TaRhNi2 (I-4m2)

This crystal was built from TaRhCu2 (I-4m2) by replacing Cu by Ni.

PBEsol: plane-wave DFT (our DFT code), gave the structure
MACE-MPA-0: machine-learned potential, relaxed for itself

Computing times, on virtual CPUs of a shared AMD EPYC server
Method | k-points | One run
PBEsol (our DFT code) | 14×14×14 | 48 s on 1 CPU
r2SCAN (our DFT code) | 14×14×14 | 83 s on 1 CPU
MS1 (VASP) | 14×14×14 | not given
HSE06 (our DFT code) | 11×11×11 | 43 s on 8 CPUs
MACE-MPA-0 | n/a | under 1 s on 1 CPU
PBEsol+DMFT (w2dynamics) | 16×16×16 | not given
One run is the wall time to compute the 4-atom cell from scratch, at fixed geometry with those k-points, plus any analysis of its bands, orbitals and charges, which differs between methods. DMFT's k-points and times are for primitive cells, which can have fewer atoms, and one run covers its bands and all the iterations of its loop.

The properties listed below are for a state with no moment on Ni. The plasma energy is the unscreened one, from the bands' slopes on the Fermi surface, which was sampled on a fine grid of its own, and not on the k-mesh. It is not the plasmon's energy, which is shifted by transitions between bands. Among metals that have been measured, Drude fits to optical data mostly come within 10% of such values for simple and noble metals. They are up to about 40% lower for transition metals and their compounds, and lower still for strongly correlated ones. The mean over directions is a root mean square. Spin-orbit coupling can matter with Ta: in tests on metals with 5d elements, it lowered the plasma energy by 5% typically and 17% at most. The resistivity is only the part that phonons cause in a perfect, ordered crystal, by the Boltzmann equation with harmonic phonons and no thermal expansion. In tests, half of 74 compounds measured 1.1 to 2 times r2SCAN's value, or 1.2 to 2.1 times PBEsol's, in part from their defects. A quarter measured more, carbides often several times as much, and a few about a third less than was computed. Spin-orbit coupling is left out, and can matter with Ta: in tests with Ta, W, Re, Ir and Pt, leaving it out put the resistivity 4 to 36% low. The mean over directions is the inverse of the mean conductivity, and is near a polycrystal's value.

Method | Formation energy (eV/atom) | Volume per atom (Å³) | Resistivity from phonons at 300 K (mean over directions), in μΩ cm | Drude plasma energy (mean over directions), in eV
PBEsol | −0.418 | 12.82 | 19.6 | 4.01
MACE-MPA-0 | −0.422 | 13.37 | n/a | n/a

It has no band gap in PBEsol, and the states at the Fermi level are mainly Ni d and Rh d. It has none in HSE06 either. Dynamical mean-field theory (PBEsol+DMFT in w2dynamics; U = 8.5 eV and J = 0.93 eV on Ni d; U = 4.5 eV and J = 0.67 eV on Rh d) describes the paramagnet at 600 K. Such results depend on U and J. The paramagnet is a Fermi liquid. It has a mass enhancement of 1.3 and no large unscreened d moment.

At 0 K, PBEsol finds no imaginary vibration in a supercell of 500 atoms.

{"space_group": "I-4m2 (No. 119)", "abc_angstrom": [3.698, 3.698, 7.496], "angles": [90, 90, 90], "sites": [["Ni", "2b", 0, 0, 0.5], ["Ni", "2c", 0, 0.5, 0.25], ["Rh", "2d", 0.5, 0, 0.25], ["Ta", "2a", 0, 0, 0]]}